Relaxed structures from a DFT study of Ir on Hf's site in HfO2 (P21/c)

They can include metastable forms and reference structures, such as a clean host or a free molecule. Learned potentials proposed many of the starting structures, and made any amorphous part.

A periodic cell (Hf47IrO96, charge +1), relaxed in r2SCAN:
144
Lattice="-4.249 10.3634 -5.2171 -4.249 -10.3634 -5.2171 -6.8419 0 10.4537" pbc="T T T"
Ir -7.637 0.216 -8.859
O -8.642 -1.278 -7.751
O -6.874 0.916 -7.141
O -6.856 -4.309 -7.014
Hf -10.275 -0.217 -6.729
Hf -8.019 -2.8 -6.292
Hf -8.054 2.415 -6.288
O -6.325 -1.679 -6.031
O -6.323 3.464 -6.021
O -4.495 -3.923 -5.336
O -9.609 1.269 -5.342
O -4.504 1.257 -5.344
O -4.488 6.46 -5.33
O -4.446 -9.177 -5.204
O -9.123 -1.251 -5.112
O -7.272 1.691 -4.455
O -7.287 -3.451 -4.42
O -7.288 6.906 -4.406
Hf -5.595 -7.53 -4.118
Hf -10.695 -2.374 -4.125
Hf -5.571 -2.365 -4.13
Hf -5.575 2.814 -4.128
Hf -5.574 8.008 -4.13
Hf -8.481 -4.952 -3.687
Hf -3.355 -4.962 -3.692
Hf -8.467 0.217 -3.692
Hf -3.353 0.217 -3.686
Hf -8.469 5.407 -3.679
Hf -3.359 5.404 -3.685
O -6.76 -6.036 -3.409
O -11.87 -0.869 -3.406
O -6.751 -0.871 -3.406
O -6.755 4.308 -3.405
O -4.918 -9.057 -2.732
O -10.045 -3.841 -2.711
O -4.925 -3.841 -2.721
O -10.033 1.337 -2.724
O -4.913 1.342 -2.721
O -4.918 6.555 -2.71
O -4.465 -6.519 -2.483
O -9.551 -1.329 -2.49
O -4.437 -1.331 -2.487
O -9.557 3.851 -2.477
O -4.44 3.859 -2.482
O -7.731 -4.297 -1.799
O -2.617 -4.312 -1.802
O -12.831 0.874 -1.802
O -7.718 0.886 -1.812
O -2.601 0.869 -1.788
O -7.726 6.056 -1.796
Hf -6.024 -5.382 -1.512
Hf -11.118 -0.21 -1.516
Hf -6.011 -0.214 -1.516
Hf -6.011 4.969 -1.511
Hf -8.906 -2.797 -1.071
Hf -3.79 -2.807 -1.077
Hf -8.9 2.378 -1.074
Hf -3.789 2.374 -1.076
Hf -8.909 7.555 -1.073
O -7.19 -6.892 -0.792
O -12.291 -1.722 -0.794
O -7.189 -1.71 -0.79
O -2.048 -1.733 -0.802
O -2.048 3.437 -0.8
O -7.185 3.471 -0.788
O -7.188 8.64 -0.797
O -10.485 -3.911 -0.096
O -5.356 -3.921 -0.107
O -10.464 1.258 -0.106
O -5.354 1.259 -0.107
O -10.475 6.437 -0.103
O -5.351 6.442 -0.107
O -9.991 -6.43 0.135
O -4.87 -6.436 0.126
O -9.99 -1.252 0.131
O -4.87 -1.254 0.126
O -10 3.92 0.138
O -4.869 3.928 0.127
O -8.163 -8.641 0.817
O -13.27 -3.466 0.82
O -8.16 -3.463 0.816
O -13.279 1.68 0.816
O -8.153 1.718 0.814
O -3.046 1.725 0.818
O -8.161 6.9 0.816
Hf -6.45 -7.552 1.098
Hf -11.568 -2.384 1.08
Hf -6.445 -2.37 1.098
Hf -11.563 2.792 1.12
Hf -6.44 2.812 1.099
Hf -9.335 -4.962 1.543
Hf -9.329 0.224 1.529
Hf -4.225 0.219 1.537
Hf -9.337 5.395 1.536
O -7.623 -6.056 1.829
O -7.629 -0.875 1.824
O -2.509 -0.875 1.825
O -12.813 -0.831 1.785
O -12.736 4.307 1.83
O -7.621 4.309 1.823
O -10.903 -3.843 2.507
O -5.794 -3.846 2.506
O -10.904 1.332 2.509
O -5.791 1.337 2.512
O -10.905 6.512 2.507
O -10.418 -6.52 2.749
O -10.491 -1.327 2.726
O -5.311 -1.33 2.739
O -10.425 3.841 2.746
O -5.305 3.854 2.739
O -10.422 9.022 2.744
O -8.597 -4.317 3.437
O -8.601 0.867 3.43
O -3.472 0.884 3.426
O -8.594 6.051 3.428
Hf -11.978 -5.401 3.712
Hf -6.878 -5.403 3.714
Hf -11.967 -0.199 3.708
Hf -6.879 -0.215 3.712
Hf -11.986 4.975 3.713
Hf -6.876 4.967 3.709
Hf -9.772 -2.811 4.148
Hf -9.755 7.554 4.144
Hf -9.748 -8.002 4.167
Hf -9.759 2.38 4.153
Hf -4.66 2.381 4.151
O -8.061 -6.918 4.447
O -8.062 -1.719 4.427
O -8.05 3.463 4.438
O -6.231 1.258 5.134
O -5.746 -1.256 5.35
O -10.848 -1.248 5.347
O -10.856 -6.448 5.364
O -10.859 3.934 5.358
O -10.821 9.15 5.366
O -9.03 -3.462 6.036
O -9.031 1.725 6.047
Hf -7.308 -2.381 6.315
Hf -7.308 2.811 6.331
Hf -5.086 0.218 6.761
O -8.483 -0.876 7.047
O -8.486 4.314 7.046
O -6.671 1.336 7.777
Hf -7.737 -0.233 8.923

A periodic cell (Hf47IrO96, charge +3, atomic moments summing to 1.8 μB), relaxed in r2SCAN:
144
Lattice="-4.249 10.3634 -5.2171 -4.249 -10.3634 -5.2171 -6.8419 0 10.4537" pbc="T T T"
Ir -7.626 0.217 -8.875
O -9.11 1.29 -8.005
O -8.62 -1.232 -7.763
O -6.899 0.876 -7.138
O -6.857 -4.307 -7.015
Hf -10.301 -0.228 -6.711
Hf -8.016 -2.806 -6.275
Hf -8.058 2.444 -6.262
O -6.325 -1.675 -6.043
O -6.319 3.453 -6.022
O -9.607 1.272 -5.363
O -4.496 -3.929 -5.338
O -4.503 1.256 -5.334
O -4.476 6.477 -5.327
O -4.448 -9.17 -5.226
O -9.125 -1.256 -5.118
O -7.269 1.691 -4.455
O -7.286 -3.453 -4.423
O -7.293 6.906 -4.404
Hf -5.624 -7.504 -4.14
Hf -10.697 -2.373 -4.115
Hf -5.569 -2.374 -4.122
Hf -5.577 2.823 -4.118
Hf -5.605 7.984 -4.123
Hf -8.492 -4.951 -3.687
Hf -3.357 -4.969 -3.691
Hf -8.463 0.21 -3.696
Hf -3.361 0.222 -3.683
Hf -8.481 5.401 -3.669
Hf -3.366 5.406 -3.679
O -6.766 -6.026 -3.413
O -11.88 -0.868 -3.392
O -6.746 -0.874 -3.411
O -6.758 4.316 -3.405
O -10.048 -3.842 -2.706
O -4.92 -3.847 -2.721
O -10.034 1.331 -2.728
O -4.917 1.349 -2.717
O -4.919 6.577 -2.698
O -4.481 -6.533 -2.486
O -9.553 -1.326 -2.493
O -4.431 -1.334 -2.488
O -9.56 3.847 -2.474
O -4.441 3.873 -2.483
O -7.731 -4.296 -1.803
O -2.61 -4.317 -1.804
O -12.846 0.889 -1.775
O -7.716 0.879 -1.815
O -2.606 0.877 -1.796
O -7.731 6.061 -1.794
Hf -6.033 -5.38 -1.509
Hf -11.119 -0.201 -1.518
Hf -6.007 -0.216 -1.516
Hf -6.021 4.971 -1.504
Hf -8.89 -2.79 -1.083
Hf -3.792 -2.809 -1.082
Hf -8.892 2.371 -1.084
Hf -3.805 2.381 -1.08
Hf -8.921 7.553 -1.072
O -7.196 -6.889 -0.786
O -12.298 -1.703 -0.772
O -7.181 -1.711 -0.79
O -2.02 -1.741 -0.796
O -2.053 3.445 -0.81
O -7.189 3.468 -0.789
O -7.2 8.645 -0.787
O -10.487 -3.903 -0.096
O -5.349 -3.923 -0.106
O -10.482 1.266 -0.099
O -5.355 1.258 -0.103
O -10.478 6.431 -0.101
O -5.356 6.443 -0.099
O -9.992 -6.426 0.125
O -4.87 -6.439 0.128
O -9.981 -1.251 0.124
O -4.86 -1.258 0.128
O -9.997 3.921 0.142
O -4.872 3.926 0.126
O -8.167 -8.648 0.82
O -8.158 -3.466 0.81
O -13.27 -3.435 0.838
O -13.331 1.608 0.838
O -8.163 1.719 0.813
O -3.039 1.718 0.81
O -8.163 6.908 0.819
Hf -6.454 -7.561 1.099
Hf -11.516 -2.429 1.051
Hf -6.444 -2.371 1.099
Hf -11.501 2.82 1.126
Hf -6.441 2.809 1.098
Hf -9.317 -4.968 1.535
Hf -9.325 0.223 1.524
Hf -4.232 0.217 1.536
Hf -9.324 5.406 1.531
O -7.627 -6.073 1.841
O -7.637 -0.879 1.827
O -2.499 -0.877 1.835
O -12.899 -0.821 1.778
O -12.758 4.252 1.841
O -7.62 4.311 1.824
O -10.89 -3.859 2.5
O -5.805 -3.851 2.511
O -10.942 1.319 2.506
O -5.793 1.332 2.513
O -10.904 6.5 2.507
O -10.421 -6.521 2.732
O -10.543 -1.335 2.708
O -5.314 -1.329 2.742
O -10.418 3.838 2.735
O -5.305 3.852 2.734
O -10.431 9.019 2.767
O -8.599 -4.328 3.436
O -8.624 0.86 3.429
O -3.461 0.896 3.417
O -8.585 6.057 3.433
Hf -11.984 -5.39 3.701
Hf -6.882 -5.407 3.716
Hf -6.886 -0.215 3.715
Hf -11.982 4.976 3.714
Hf -6.865 4.96 3.702
Hf -11.94 -0.201 3.756
Hf -9.777 -7.962 4.116
Hf -9.768 -2.823 4.147
Hf -9.736 7.54 4.134
Hf -9.758 2.385 4.158
Hf -4.664 2.381 4.151
O -8.07 -1.723 4.428
O -8.052 3.463 4.428
O -8.073 -6.933 4.478
O -6.236 1.259 5.133
O -10.847 -1.25 5.347
O -10.851 -6.459 5.354
O -5.756 -1.257 5.359
O -10.864 3.944 5.353
O -10.799 9.209 5.415
O -9.027 -3.481 6.031
O -9.037 1.729 6.044
Hf -7.311 -2.391 6.314
Hf -7.317 2.814 6.312
Hf -5.091 0.214 6.765
O -8.488 -0.877 7.038
O -8.486 4.328 7.032
O -6.68 1.344 7.769
Hf -7.763 -0.225 8.891

A periodic cell (Hf47IrO96, charge -3), relaxed in r2SCAN:
144
Lattice="-4.249 10.3634 -5.2171 -4.249 -10.3634 -5.2171 -6.8419 0 10.4537" pbc="T T T"
O -8.854 -1.499 -7.626
O -6.858 -4.343 -7.027
Hf -10.196 -0.196 -6.771
O -6.895 0.864 -6.803
Hf -8.044 -2.83 -6.317
Hf -8.064 2.336 -6.313
O -6.301 -1.774 -6.078
O -6.315 3.47 -6.019
O -4.672 -9.031 -5.364
O -4.486 -3.927 -5.341
O -4.48 1.243 -5.334
O -4.484 6.372 -5.331
O -9.611 1.231 -5.241
O -9.099 -1.263 -5.066
O -7.29 -3.461 -4.397
O -7.31 6.892 -4.397
O -7.33 1.777 -4.329
Hf -5.567 -2.371 -4.155
Hf -5.534 -7.599 -4.064
Hf -10.671 -2.36 -4.133
Hf -5.581 2.785 -4.137
Hf -5.589 7.992 -4.078
Hf -8.451 -4.971 -3.687
Hf -3.345 -4.959 -3.699
Hf -8.465 0.222 -3.679
Hf -3.346 0.198 -3.693
Hf -8.466 5.388 -3.687
Hf -3.344 5.377 -3.704
O -6.741 -6.047 -3.401
O -11.844 -0.868 -3.416
O -6.734 -0.861 -3.43
O -6.746 4.312 -3.408
O -10.028 -3.851 -2.718
O -4.921 -3.834 -2.734
O -10.01 1.339 -2.686
O -4.922 1.309 -2.729
O -4.924 6.422 -2.742
O -5.172 -8.873 -2.522
O -4.386 -6.465 -2.486
O -9.546 -1.333 -2.475
O -4.437 -1.341 -2.494
O -9.549 3.842 -2.475
O -4.437 3.806 -2.492
O -12.684 1.001 -1.934
O -7.724 -4.321 -1.789
O -2.604 -4.294 -1.797
O -7.723 0.843 -1.764
O -2.607 0.858 -1.806
O -7.721 6.039 -1.785
Hf -5.993 -5.404 -1.525
Hf -11.128 -0.217 -1.513
Hf -5.999 -0.224 -1.523
Hf -5.993 4.947 -1.527
Hf -8.906 -2.816 -1.077
Hf -3.776 -2.8 -1.077
Hf -8.901 2.361 -1.066
Hf -3.754 2.356 -1.075
Hf -8.877 7.564 -1.07
O -12.217 -1.817 -0.874
O -7.175 -6.906 -0.804
O -7.179 -1.741 -0.812
O -2.129 -1.687 -0.779
O -7.176 3.439 -0.807
O -2.082 3.467 -0.789
O -7.188 8.645 -0.782
O -10.453 -3.951 -0.105
O -5.363 -3.926 -0.116
O -10.47 1.257 -0.084
O -5.361 1.251 -0.122
O -10.461 6.445 -0.104
O -5.356 6.428 -0.116
O -9.975 -6.452 0.137
O -4.889 -6.431 0.133
O -9.957 -1.262 0.125
O -4.891 -1.256 0.121
O -9.936 3.943 0.13
O -4.874 3.928 0.12
Ir -14.194 0.203 0.649
O -8.141 -8.638 0.771
O -13.261 -3.466 0.825
O -8.159 -3.469 0.819
O -8.159 1.717 0.826
O -3.084 1.751 0.84
O -8.149 6.902 0.828
O -13.282 1.964 0.971
Hf -6.43 -7.568 1.099
Hf -11.547 -2.366 1.088
Hf -6.443 -2.382 1.087
Hf -6.434 2.799 1.083
Hf -11.531 2.85 1.122
Hf -9.353 0.207 1.546
Hf -4.218 0.219 1.533
Hf -9.319 5.401 1.545
Hf -9.337 -4.981 1.552
O -12.64 -0.766 1.652
O -7.607 -6.05 1.816
O -7.618 -0.874 1.805
O -2.538 -0.862 1.803
O -7.599 4.306 1.808
O -12.66 4.42 1.8
O -10.898 -3.857 2.506
O -5.778 -3.851 2.495
O -5.811 1.334 2.49
O -10.883 1.358 2.521
O -10.877 6.536 2.512
O -10.414 -6.546 2.748
O -5.317 -1.351 2.725
O -10.419 -1.347 2.72
O -5.293 3.84 2.73
O -10.36 9.026 2.712
O -10.396 3.855 2.76
O -8.584 -4.303 3.431
O -3.536 0.814 3.44
O -8.584 0.856 3.43
O -8.586 5.998 3.44
Hf -12.114 -0.171 3.625
Hf -11.975 -5.439 3.726
Hf -6.861 -5.391 3.707
Hf -6.866 -0.223 3.698
Hf -6.865 4.943 3.711
Hf -11.987 4.959 3.726
Hf -9.784 -2.789 4.141
Hf -4.632 2.357 4.128
Hf -9.756 7.549 4.14
Hf -9.702 -8.06 4.239
Hf -9.765 2.354 4.163
O -8.004 -6.88 4.432
O -8.046 -1.716 4.421
O -8.027 3.434 4.432
O -6.21 1.249 5.106
O -10.849 -1.264 5.35
O -5.73 -1.256 5.328
O -10.939 8.882 5.285
O -10.844 -6.42 5.362
O -10.826 3.886 5.362
O -9.024 -3.432 6.035
O -8.998 1.693 6.043
Hf -7.294 -2.367 6.315
Hf -7.279 2.782 6.338
Hf -5.061 0.23 6.743
O -8.469 4.281 7.039
O -8.458 -0.882 7.057
O -6.619 1.293 7.718
Hf -7.678 -0.23 8.965

A periodic cell (Hf47IrO96, charge -2, atomic moments summing to 1 μB), relaxed in r2SCAN:
144
Lattice="-4.249 10.3634 -5.2171 -4.249 -10.3634 -5.2171 -6.8419 0 10.4537" pbc="T T T"
O -8.844 -1.489 -7.637
O -6.858 -4.338 -7.024
Hf -10.197 -0.192 -6.774
O -6.877 0.884 -6.828
Hf -8.044 -2.825 -6.312
Hf -8.061 2.34 -6.313
O -6.306 -1.766 -6.063
O -6.32 3.479 -6.014
O -4.616 -9.054 -5.365
O -4.485 -3.929 -5.34
O -4.48 1.255 -5.331
O -4.483 6.402 -5.342
O -9.611 1.236 -5.247
O -9.096 -1.257 -5.071
O -7.29 -3.461 -4.394
O -7.301 6.903 -4.4
O -7.326 1.775 -4.336
Hf -5.545 -7.595 -4.07
Hf -10.672 -2.36 -4.14
Hf -5.571 -2.371 -4.148
Hf -5.583 2.8 -4.137
Hf -5.58 7.99 -4.086
Hf -8.453 -4.971 -3.689
Hf -3.347 -4.961 -3.698
Hf -8.463 0.225 -3.68
Hf -3.362 0.209 -3.706
Hf -8.462 5.395 -3.69
Hf -3.346 5.383 -3.701
O -6.741 -6.051 -3.405
O -11.849 -0.868 -3.409
O -6.733 -0.859 -3.427
O -6.746 4.318 -3.407
O -10.026 -3.848 -2.722
O -4.92 -3.835 -2.732
O -10.022 1.338 -2.689
O -4.924 1.319 -2.729
O -4.924 6.435 -2.744
O -5.157 -8.879 -2.539
O -4.39 -6.468 -2.493
O -9.547 -1.335 -2.48
O -4.431 -1.336 -2.493
O -9.548 3.847 -2.48
O -4.434 3.818 -2.493
O -12.736 0.962 -1.875
O -7.723 -4.321 -1.791
O -2.6 -4.293 -1.805
O -7.724 0.847 -1.768
O -2.612 0.86 -1.811
O -7.723 6.045 -1.787
Hf -5.993 -5.405 -1.527
Hf -11.118 -0.218 -1.516
Hf -5.997 -0.22 -1.524
Hf -5.996 4.955 -1.527
Hf -8.899 -2.814 -1.081
Hf -3.782 -2.804 -1.082
Hf -8.894 2.365 -1.075
Hf -3.767 2.366 -1.078
Hf -8.875 7.57 -1.075
O -7.176 -6.909 -0.804
O -12.261 -1.768 -0.838
O -7.177 -1.733 -0.811
O -2.096 -1.706 -0.793
O -7.176 3.445 -0.806
O -2.07 3.458 -0.798
O -7.183 8.651 -0.788
O -10.456 -3.937 -0.109
O -5.358 -3.924 -0.118
O -10.469 1.261 -0.09
O -5.362 1.255 -0.12
O -10.457 6.447 -0.109
O -5.356 6.431 -0.115
O -9.977 -6.443 0.133
O -4.888 -6.424 0.128
O -9.965 -1.258 0.119
O -4.881 -1.255 0.118
O -9.944 3.944 0.124
O -4.87 3.927 0.116
O -8.149 -8.634 0.794
O -13.261 -3.466 0.819
O -8.156 -3.461 0.814
Ir -14.186 0.2 0.783
O -8.162 1.723 0.824
O -3.077 1.746 0.829
O -8.148 6.909 0.823
O -13.255 1.904 0.904
Hf -6.428 -7.563 1.096
Hf -11.546 -2.365 1.094
Hf -6.438 -2.376 1.087
Hf -6.434 2.801 1.084
Hf -11.498 2.855 1.116
Hf -9.329 -4.968 1.542
Hf -9.349 0.21 1.546
Hf -4.218 0.22 1.533
Hf -9.311 5.406 1.534
O -12.637 -0.783 1.712
O -7.606 -6.044 1.81
O -7.616 -0.868 1.804
O -2.529 -0.86 1.789
O -7.597 4.311 1.807
O -12.679 4.372 1.807
O -10.896 -3.854 2.505
O -5.778 -3.848 2.492
O -5.81 1.337 2.493
O -10.882 1.366 2.519
O -10.878 6.526 2.501
O -10.402 -6.535 2.748
O -10.413 -1.34 2.725
O -5.314 -1.345 2.725
O -5.292 3.841 2.731
O -10.391 3.861 2.748
O -10.389 9.028 2.725
O -8.583 -4.297 3.424
O -3.531 0.82 3.438
O -8.584 0.861 3.431
O -8.575 6.018 3.429
Hf -11.982 -5.423 3.722
Hf -6.862 -5.383 3.696
Hf -12.095 -0.174 3.657
Hf -6.866 -0.219 3.698
Hf -11.99 4.958 3.722
Hf -6.852 4.951 3.706
Hf -9.78 -2.79 4.141
Hf -4.634 2.359 4.131
Hf -9.754 7.528 4.13
Hf -9.725 -8 4.179
Hf -9.763 2.362 4.159
O -8.015 -6.875 4.426
O -8.044 -1.717 4.419
O -8.029 3.447 4.427
O -6.213 1.253 5.111
O -10.855 -1.257 5.346
O -5.73 -1.253 5.335
O -10.892 8.955 5.294
O -10.839 -6.432 5.354
O -10.827 3.907 5.354
O -9.019 -3.441 6.033
O -9.001 1.705 6.041
Hf -7.296 -2.37 6.307
Hf -7.285 2.793 6.325
Hf -5.062 0.223 6.745
O -8.47 -0.872 7.04
O -8.463 4.294 7.038
O -6.621 1.312 7.724
Hf -7.726 -0.23 8.925

A periodic cell (Hf47IrO96, atomic moments summing to 1 μB), relaxed in r2SCAN:
144
Lattice="-4.249 10.3634 -5.2171 -4.249 -10.3634 -5.2171 -6.8419 0 10.4537" pbc="T T T"
Ir -7.558 0.136 -8.731
O -9.159 1.291 -7.956
O -8.642 -1.334 -7.712
O -6.856 -4.301 -7.021
O -6.821 0.912 -7.042
Hf -10.263 -0.215 -6.736
Hf -8.02 -2.813 -6.286
Hf -8.048 2.4 -6.299
O -6.317 -1.695 -6.017
O -6.324 3.466 -6.017
O -4.6 -9.004 -5.435
O -4.495 -3.916 -5.335
O -9.605 1.265 -5.341
O -4.496 1.258 -5.336
O -4.488 6.462 -5.334
O -9.123 -1.254 -5.103
O -7.285 -3.457 -4.406
O -7.288 1.711 -4.431
O -7.286 6.91 -4.406
Hf -5.558 -7.579 -4.151
Hf -10.691 -2.38 -4.126
Hf -5.569 -2.368 -4.126
Hf -5.58 2.815 -4.128
Hf -5.561 8.02 -4.138
Hf -8.463 -4.971 -3.686
Hf -3.359 -4.965 -3.693
Hf -8.47 0.216 -3.69
Hf -3.353 0.223 -3.686
Hf -8.469 5.409 -3.686
Hf -3.358 5.41 -3.689
O -6.751 -6.051 -3.412
O -11.86 -0.876 -3.407
O -6.752 -0.868 -3.409
O -6.756 4.314 -3.408
O -10.038 -3.849 -2.714
O -4.923 -3.846 -2.721
O -10.037 1.334 -2.721
O -4.935 1.342 -2.725
O -4.924 6.539 -2.713
O -4.447 -6.529 -2.489
O -9.552 -1.336 -2.485
O -4.441 -1.333 -2.487
O -9.558 3.846 -2.477
O -4.447 3.859 -2.49
O -7.727 -4.313 -1.795
O -2.614 -4.311 -1.799
O -12.838 0.86 -1.805
O -7.73 0.871 -1.8
O -2.633 0.873 -1.807
O -7.73 6.052 -1.796
Hf -6.013 -5.397 -1.525
Hf -11.126 -0.217 -1.512
Hf -6.012 -0.214 -1.518
Hf -6.013 4.97 -1.516
Hf -8.899 -2.806 -1.076
Hf -3.779 -2.805 -1.074
Hf -8.906 2.375 -1.072
Hf -3.794 2.382 -1.079
Hf -8.909 7.55 -1.072
O -7.185 -6.899 -0.795
O -12.284 -1.732 -0.792
O -7.182 -1.723 -0.797
O -2.057 -1.715 -0.8
O -7.19 3.465 -0.795
O -2.098 3.49 -0.799
O -7.183 8.636 -0.8
O -10.473 -3.927 -0.103
O -5.353 -3.924 -0.109
O -10.467 1.249 -0.103
O -5.364 1.257 -0.112
O -10.475 6.429 -0.1
O -5.347 6.437 -0.109
O -9.986 -6.438 0.127
O -4.87 -6.437 0.12
O -9.978 -1.262 0.13
O -4.871 -1.254 0.124
O -10.004 3.909 0.139
O -4.882 3.928 0.124
O -8.155 -8.644 0.808
O -13.273 -3.453 0.824
O -8.16 -3.467 0.818
O -13.312 1.656 0.835
O -8.158 1.718 0.815
O -3.056 1.724 0.811
O -8.162 6.895 0.817
Hf -6.443 -7.556 1.094
Hf -11.545 -2.396 1.086
Hf -6.441 -2.378 1.096
Hf -11.601 2.77 1.114
Hf -6.444 2.808 1.093
Hf -9.333 -4.976 1.542
Hf -9.329 0.216 1.532
Hf -4.221 0.219 1.531
Hf -9.346 5.39 1.537
O -7.621 -6.064 1.829
O -12.705 -0.875 1.826
O -7.616 -0.871 1.813
O -2.502 -0.875 1.825
O -12.739 4.307 1.831
O -7.623 4.31 1.816
O -10.896 -3.854 2.506
O -5.795 -3.852 2.506
O -10.898 1.321 2.516
O -5.786 1.333 2.498
O -10.907 6.516 2.509
O -10.427 -6.529 2.743
O -10.428 -1.34 2.74
O -5.306 -1.337 2.736
O -10.43 3.84 2.746
O -5.308 3.848 2.733
O -10.419 9.028 2.745
O -8.595 -4.329 3.438
O -8.594 0.865 3.43
O -3.473 0.872 3.423
O -8.6 6.053 3.43
Hf -11.985 -5.402 3.715
Hf -6.883 -5.42 3.725
Hf -11.934 -0.224 3.73
Hf -6.873 -0.22 3.705
Hf -11.986 4.972 3.714
Hf -6.878 4.968 3.701
Hf -9.761 2.379 4.149
Hf -4.654 2.376 4.14
Hf -9.789 -8.031 4.163
Hf -9.759 -2.819 4.15
Hf -9.763 7.572 4.151
O -8.048 -1.728 4.424
O -8.047 3.459 4.422
O -8.07 -6.925 4.458
O -6.218 1.255 5.103
O -5.74 -1.263 5.347
O -10.852 -6.42 5.353
O -10.839 -1.254 5.351
O -10.855 3.937 5.356
O -10.842 9.185 5.372
O -9.025 -3.462 6.042
O -9.028 1.73 6.041
Hf -7.31 -2.369 6.325
Hf -7.304 2.808 6.317
Hf -5.079 0.212 6.746
O -8.483 -0.863 7.037
O -8.483 4.316 7.036
O -6.644 1.321 7.698
Hf -7.732 -0.187 8.941

A periodic cell (Hf47IrO96, charge +2, atomic moments summing to 2.8 μB), relaxed in r2SCAN:
144
Lattice="-4.249 10.3634 -5.2171 -4.249 -10.3634 -5.2171 -6.8419 0 10.4537" pbc="T T T"
Ir -7.534 0.122 -8.702
O -9.081 1.246 -8.046
O -8.596 -1.286 -7.693
O -6.857 -4.292 -7.024
O -6.854 0.845 -7.017
Hf -10.304 -0.235 -6.706
Hf -8.016 -2.824 -6.254
Hf -8.061 2.433 -6.266
O -6.312 -1.695 -6.011
O -6.326 3.45 -6.017
O -4.632 -8.936 -5.513
O -9.607 1.265 -5.367
O -4.499 -3.913 -5.335
O -4.499 1.257 -5.321
O -4.479 6.496 -5.328
O -9.134 -1.259 -5.096
O -7.284 -3.462 -4.4
O -7.293 1.713 -4.423
O -7.289 6.914 -4.397
Hf -5.583 -7.557 -4.188
Hf -10.697 -2.385 -4.109
Hf -5.569 -2.381 -4.11
Hf -5.587 2.823 -4.112
Hf -5.596 8 -4.123
Hf -8.474 -4.977 -3.681
Hf -3.367 -4.971 -3.688
Hf -8.467 0.208 -3.686
Hf -3.359 0.23 -3.675
Hf -8.487 5.404 -3.671
Hf -3.367 5.414 -3.681
O -6.758 -6.05 -3.41
O -11.88 -0.886 -3.384
O -6.749 -0.873 -3.406
O -6.766 4.322 -3.406
O -10.044 -3.853 -2.705
O -4.917 -3.855 -2.713
O -10.043 1.324 -2.727
O -4.944 1.35 -2.718
O -4.928 6.566 -2.698
O -4.472 -6.553 -2.492
O -9.557 -1.337 -2.483
O -4.437 -1.336 -2.481
O -9.568 3.841 -2.471
O -4.454 3.875 -2.488
O -7.732 -4.313 -1.794
O -2.61 -4.315 -1.792
O -12.856 0.876 -1.783
O -7.733 0.864 -1.798
O -2.648 0.886 -1.813
O -7.738 6.058 -1.793
Hf -6.029 -5.399 -1.523
Hf -11.134 -0.211 -1.515
Hf -6.012 -0.217 -1.512
Hf -6.028 4.972 -1.506
Hf -8.891 -2.802 -1.079
Hf -3.777 -2.8 -1.072
Hf -8.905 2.361 -1.078
Hf -3.819 2.392 -1.076
Hf -8.931 7.542 -1.065
O -7.197 -6.894 -0.782
O -12.303 -1.706 -0.758
O -7.179 -1.725 -0.791
O -2.015 -1.713 -0.786
O -7.203 3.463 -0.795
O -2.125 3.516 -0.798
O -7.205 8.64 -0.78
O -10.485 -3.92 -0.099
O -5.343 -3.927 -0.105
O -10.494 1.25 -0.094
O -5.369 1.254 -0.105
O -10.484 6.415 -0.097
O -5.354 6.434 -0.095
O -9.993 -6.433 0.118
O -4.87 -6.444 0.125
O -9.981 -1.266 0.131
O -4.862 -1.259 0.133
O -10.017 3.9 0.15
O -4.894 3.923 0.127
O -8.16 -8.661 0.806
O -8.161 -3.476 0.818
O -13.277 -3.43 0.835
O -8.174 1.714 0.817
O -3.051 1.714 0.803
O -8.168 6.895 0.821
O -13.408 1.536 0.869
Hf -6.455 -7.567 1.096
Hf -11.508 -2.444 1.067
Hf -6.444 -2.381 1.1
Hf -11.545 2.799 1.123
Hf -6.452 2.802 1.094
Hf -9.322 -4.983 1.537
Hf -9.332 0.21 1.527
Hf -4.229 0.218 1.532
Hf -9.341 5.396 1.531
O -12.782 -0.891 1.848
O -7.631 -0.882 1.822
O -7.63 4.307 1.819
O -7.639 -6.094 1.852
O -2.493 -0.881 1.85
O -12.772 4.244 1.856
O -10.892 -3.874 2.501
O -5.814 -3.86 2.513
O -10.952 1.3 2.511
O -5.79 1.325 2.498
O -10.909 6.498 2.51
O -10.443 -6.533 2.724
O -10.472 -1.358 2.732
O -5.316 -1.339 2.746
O -10.433 3.828 2.734
O -5.312 3.842 2.731
O -10.44 9.026 2.793
O -8.604 -4.347 3.442
O -8.626 0.856 3.428
O -3.463 0.887 3.415
O -8.592 6.06 3.429
Hf -11.996 -5.392 3.709
Hf -6.899 -5.435 3.732
Hf -6.888 -0.223 3.71
Hf -11.987 4.975 3.718
Hf -6.869 4.958 3.692
Hf -11.893 -0.24 3.79
Hf -9.837 -7.998 4.095
Hf -4.662 2.374 4.14
Hf -9.738 7.544 4.136
Hf -9.755 -2.837 4.155
Hf -9.766 2.38 4.153
O -8.06 -1.733 4.435
O -8.059 3.463 4.414
O -8.1 -6.947 4.506
O -6.228 1.255 5.093
O -10.853 -6.412 5.344
O -10.832 -1.258 5.365
O -5.758 -1.269 5.366
O -10.871 3.951 5.35
O -10.821 9.331 5.48
O -9.024 -3.485 6.045
O -9.04 1.735 6.036
Hf -7.321 -2.375 6.339
Hf -7.321 2.814 6.297
Hf -5.088 0.208 6.748
O -8.487 -0.859 7.039
O -8.493 4.328 7.027
O -6.652 1.324 7.666
Hf -7.759 -0.148 8.922
